Relaxed structures from a DFT study of Mg on Ge's site in GeSe (Pnma)

They can include metastable forms and reference structures, such as a clean host or a free molecule. Learned potentials proposed many of the starting structures, and made any amorphous part.

A periodic cell (Ge23MgSe24), relaxed in DD-RSH-CAM:
48
Lattice="0 -3.7969 -9.0978 0 -11.3908 0 -10.9665 0 -4.5489" pbc="T T T"
Ge -9.67 -6.64 -13.086
Mg -10.019 -14.19 -12.847
Se -9.395 -12.181 -11.355
Se -9.262 -8.503 -11.424
Se -9.405 -4.826 -11.359
Ge -6.918 -12.271 -10.874
Ge -6.908 -4.689 -10.899
Ge -6.77 -8.484 -10.809
Ge -1.31 -8.566 -9.535
Se -7.189 -2.804 -9.209
Se -7.117 -10.387 -9.13
Se -7.071 -6.582 -9.143
Se -3.737 -4.803 -9.055
Se -3.787 -12.399 -9.002
Se -3.807 -8.591 -9.022
Ge -9.599 -10.392 -8.628
Ge -9.558 -6.622 -8.63
Ge -9.639 -2.832 -8.606
Ge -4.141 -6.699 -7.351
Ge -4.103 -2.939 -7.357
Ge -4.165 -10.492 -7.329
Se -9.31 -12.314 -6.957
Se -9.318 -8.505 -6.902
Se -9.281 -4.721 -6.932
Se -1.655 -6.682 -6.759
Se -1.676 -10.472 -6.743
Se -1.598 -2.856 -6.728
Ge -6.83 -4.684 -6.265
Ge -6.879 -12.235 -6.231
Ge -6.875 -8.531 -6.232
Ge -1.344 -8.57 -5.054
Ge -1.208 -4.799 -5.09
Ge -1.299 -12.328 -5.043
Se -7.498 -10.401 -4.636
Se -7.162 -6.586 -4.584
Se -7.21 -2.794 -4.593
Se -3.81 -12.42 -4.545
Se -3.843 -8.568 -4.535
Se -3.7 -4.798 -4.455
Ge -9.625 -6.588 -3.993
Ge -4.246 -10.505 -2.894
Ge -4.162 -6.707 -2.814
Ge -4.107 -2.902 -2.808
Se -1.76 -10.468 -2.304
Se -1.61 -2.868 -2.156
Se -1.664 -6.673 -2.147
Ge -1.377 -8.625 -0.592
Ge -1.317 -0.908 -0.597

A periodic cell (Ge23MgSe24, charge -2), relaxed in DD-RSH-CAM:
48
Lattice="0 -3.7969 -9.0978 0 -11.3908 0 -10.9665 0 -4.5489" pbc="T T T"
Ge -9.712 -10.359 -13.021
Ge -9.758 -6.624 -13.009
Mg -10.044 -14.179 -12.799
Se -9.226 -8.495 -11.356
Se -9.334 -12.165 -11.306
Se -9.351 -4.811 -11.305
Ge -6.853 -12.268 -10.854
Ge -6.859 -4.68 -10.882
Ge -6.708 -8.476 -10.79
Se -7.156 -2.793 -9.181
Se -3.51 -12.498 -9.087
Se -7.067 -10.388 -9.116
Se -3.754 -8.615 -9.093
Se -7.047 -6.566 -9.126
Se -3.455 -4.733 -9.024
Ge -9.582 -10.363 -8.698
Ge -9.568 -6.602 -8.72
Ge -9.648 -2.788 -8.658
Ge -4.007 -10.594 -7.463
Ge -3.979 -6.651 -7.415
Ge -4.015 -2.913 -7.366
Se -9.366 -12.273 -6.982
Se -9.334 -8.478 -6.964
Se -9.364 -4.699 -6.989
Se -1.6 -10.503 -6.726
Se -1.6 -6.705 -6.658
Se -1.61 -2.943 -6.544
Ge -6.907 -4.654 -6.295
Ge -6.915 -12.194 -6.245
Ge -6.888 -8.524 -6.247
Ge -1.384 -12.392 -4.976
Ge -1.433 -8.595 -5.007
Se -4.036 -4.854 -4.669
Ge -1.496 -4.832 -4.656
Se -3.904 -12.381 -4.564
Se -7.509 -10.373 -4.624
Se -7.259 -6.578 -4.628
Se -7.289 -2.758 -4.628
Se -3.95 -8.656 -4.541
Ge -4.256 -6.713 -2.907
Ge -4.25 -2.968 -2.948
Ge -4.16 -10.543 -2.808
Se -1.802 -2.948 -2.457
Se -1.593 -10.488 -2.412
Se -1.786 -6.705 -2.425
Ge -1.362 -4.803 -0.813
Ge -1.012 -8.879 -0.618
Ge -0.92 -0.633 -0.573
